Relaxed structures: AlB5N6

In AlB5N6, every N atom was replaced by P, As or Sb. Each began in the structure of AlB5N6, and the atoms and the lattice relaxed within its symmetry.

AlB5Sb6 (Amm2), unstable to distortion according to a learned potential, relaxed in PBE+D3(BJ) (VASP):
{"group": "Amm2", "cell": {"a": 7.198, "b": 3.806, "c": 20.173}, "sites": [["Al", "2a", 0, 0, 0.6741], ["B", "2a", 0, 0, 0.3438], ["B", "2a", 0, 0, 0.9954], ["B", "2b", 0.5, 0, 0.107], ["B", "2b", 0.5, 0, 0.4407], ["B", "2b", 0.5, 0, 0.7744], ["Sb", "2a", 0, 0, 0.0991], ["Sb", "2a", 0, 0, 0.448], ["Sb", "2a", 0, 0, 0.7966], ["Sb", "2b", 0.5, 0, 0.218], ["Sb", "2b", 0.5, 0, 0.5511], ["Sb", "2b", 0.5, 0, 0.8851]]}
